Relaxed structures: MnCo5P

In MnCo5P, every P atom was replaced by As or Sb. Each began in the structure of MnCo5P, and the atoms and the lattice relaxed within its symmetry.

MnCo5As (P4/mmm), spin-polarized, relaxed in r2SCAN (doubtful):
{"group": "P4/mmm", "cell": {"a": 3.58, "c": 6.933}, "sites": [["As", "1d", 0.5, 0.5, 0.5], ["Co", "1c", 0.5, 0.5, 0], ["Co", "4i", 0, 0.5, 0.2615], ["Mn", "1a", 0, 0, 0]]}

MnCo5As (P4/mmm), spin-polarized, relaxed in HSE06 (doubtful):
{"group": "P4/mmm", "cell": {"a": 3.7, "c": 6.957}, "sites": [["As", "1d", 0.5, 0.5, 0.5], ["Co", "1c", 0.5, 0.5, 0], ["Co", "4i", 0, 0.5, 0.2669], ["Mn", "1a", 0, 0, 0]]}

MnCo5Sb (P4/mmm), spin-polarized, relaxed in HSE06 (doubtful):
{"group": "P4/mmm", "cell": {"a": 3.663, "c": 7.587}, "sites": [["Co", "1c", 0.5, 0.5, 0], ["Co", "4i", 0, 0.5, 0.245], ["Mn", "1a", 0, 0, 0], ["Sb", "1d", 0.5, 0.5, 0.5]]}
